Relaxed structures: C18H10Cl2O2S2

In C18H10Cl2O2S2, every S atom was replaced by Se or Te. Each began in the structure of C18H10Cl2O2S2, and the atoms and the lattice relaxed within its symmetry.

C18H10Cl2O2S2 (P-1), relaxed in r2SCAN+D3(BJ)-ATM:
{"group": "P-1", "cell": {"a": 3.849, "b": 8.786, "c": 11.231, "alpha": 95.47, "beta": 92.47, "gamma": 90.46}, "sites": [["C", "2i", 0.0887, 0.0301, 0.0503], ["C", "2i", 0.1696, 0.1966, 0.0738], ["C", "2i", 0.3158, 0.7627, 0.5881], ["C", "2i", 0.3582, 0.628, 0.6427], ["C", "2i", 0.3599, 0.2268, 0.1889], ["C", "2i", 0.4085, 0.0931, 0.246], ["C", "2i", 0.4251, 0.9047, 0.642], ["C", "2i", 0.4501, 0.5117, 0.1821], ["C", "2i", 0.4821, 0.369, 0.2434], ["Cl", "2i", 0.1212, 0.753, 0.4451], ["H", "2i", 0.1805, 0.5358, 0.1575], ["H", "2i", 0.2631, 0.5209, 0.5969], ["H", "2i", 0.3814, 0.0076, 0.5984], ["H", "2i", 0.4145, 0.4995, 0.9017], ["H", "2i", 0.4387, 0.3909, 0.7615], ["O", "2i", 0.0757, 0.2879, 0.0033], ["S", "2i", 0.2408, 0.9253, 0.1645]]}

C18H10Cl2O2Se2 (P-1), relaxed in r2SCAN+D3(BJ)-ATM:
{"group": "P-1", "cell": {"a": 3.902, "b": 8.847, "c": 11.322, "alpha": 94.98, "beta": 91.12, "gamma": 92.1}, "sites": [["C", "2i", 0.0866, 0.0266, 0.0501], ["C", "2i", 0.1721, 0.1905, 0.079], ["C", "2i", 0.3152, 0.7631, 0.589], ["C", "2i", 0.3599, 0.2193, 0.1923], ["C", "2i", 0.361, 0.6309, 0.6444], ["C", "2i", 0.4126, 0.0883, 0.2504], ["C", "2i", 0.4209, 0.9059, 0.6402], ["C", "2i", 0.446, 0.5041, 0.1827], ["C", "2i", 0.4794, 0.3625, 0.2441], ["Cl", "2i", 0.121, 0.7496, 0.4488], ["H", "2i", 0.1796, 0.5245, 0.1604], ["H", "2i", 0.2689, 0.5229, 0.601], ["H", "2i", 0.3733, 0.0068, 0.596], ["H", "2i", 0.4208, 0.5047, 0.9014], ["H", "2i", 0.4443, 0.3984, 0.7622], ["O", "2i", 0.0826, 0.2848, 0.0122], ["Se", "2i", 0.2367, 0.904, 0.1661]]}

C18H10Cl2O2Te2 (P-1), relaxed in r2SCAN+D3(BJ)-ATM:
{"group": "P-1", "cell": {"a": 4.077, "b": 9.029, "c": 11.401, "alpha": 83.19, "beta": 88.1, "gamma": 83.95}, "sites": [["C", "2i", 0.0844, 0.9792, 0.0501], ["C", "2i", 0.181, 0.8202, 0.0907], ["C", "2i", 0.3043, 0.2301, 0.5898], ["C", "2i", 0.3457, 0.3591, 0.6404], ["C", "2i", 0.3662, 0.794, 0.2006], ["C", "2i", 0.4146, 0.9227, 0.2538], ["C", "2i", 0.4175, 0.0878, 0.6415], ["C", "2i", 0.4609, 0.5107, 0.198], ["C", "2i", 0.4918, 0.6507, 0.253], ["Cl", "2i", 0.107, 0.2472, 0.4551], ["H", "2i", 0.2033, 0.4958, 0.1848], ["H", "2i", 0.2494, 0.4675, 0.5972], ["H", "2i", 0.3735, 0.9899, 0.6005], ["H", "2i", 0.4205, 0.4847, 0.8895], ["H", "2i", 0.4255, 0.5866, 0.7466], ["O", "2i", 0.1007, 0.722, 0.0334], ["Te", "2i", 0.2161, 0.1283, 0.1589]]}
